Relaxed structures: ZnN2O6

In ZnN2O6, one Zn atom in 4 was replaced by Ga or Au. All runs used one cell of 36 atoms, in which the atoms and the lattice relaxed.

Ga substituting for Zn in ZnN2O6 (Pa-3), 1 in 4, spin-polarized, relaxed in PBEsol (VASP):
{"group": "R-3", "cell": {"a": 10.606, "c": 12.732}, "sites": [["Ga", "3b", 0, 0, 0.5], ["N", "6c", 0, 0, 0.1753], ["N", "18f", 0.0512, 0.5986, 0.268], ["O", "18f", 0.0053, 0.8841, 0.1756], ["O", "18f", 0.0169, 0.641, 0.1861], ["O", "18f", 0.0332, 0.4495, 0.6545], ["O", "18f", 0.0636, 0.9048, 0.6069], ["Zn", "9d", 0, 0.5, 0.5]]}

Au substituting for Zn in ZnN2O6 (Pa-3), 1 in 4, spin-polarized, relaxed in PBEsol (VASP):
36
Lattice="7.5936 0.0586 0.2666 0.0652 7.2379 0.0361 0.2634 0.0264 7.9032" pbc="T T T"
Zn 3.787 0.032 0.142
Zn 7.616 3.681 0.293
O 1.535 4.993 0.301
O 2.212 1.338 0.576
N 2.345 4.879 1.283
O 3.33 5.678 1.356
N 1.354 1.281 1.498
O 0.382 2.073 1.492
O 5.159 0.305 1.899
O 6.272 4.203 1.929
O 2.176 4.018 2.147
O 1.485 0.438 2.428
O 4.269 2.157 2.59
N 5.158 1.241 2.727
N 6.432 5.008 2.864
O 7.433 5.775 2.904
O 5.983 1.312 3.666
O 5.585 5.083 3.812
Au 3.951 3.664 4.112
Zn 7.715 0.075 4.227
O 2.317 2.245 4.412
O 1.919 6.017 4.557
O 0.469 1.553 5.319
N 1.47 2.32 5.359
N 2.744 6.087 5.496
O 3.634 5.172 5.633
O 6.417 6.891 5.795
O 5.727 3.31 6.076
O 1.63 3.126 6.294
O 2.743 7.024 6.325
O 7.52 5.256 6.732
N 6.548 6.048 6.725
O 4.572 1.651 6.867
N 5.557 2.45 6.941
O 5.69 5.991 7.647
O 6.368 2.336 7.922
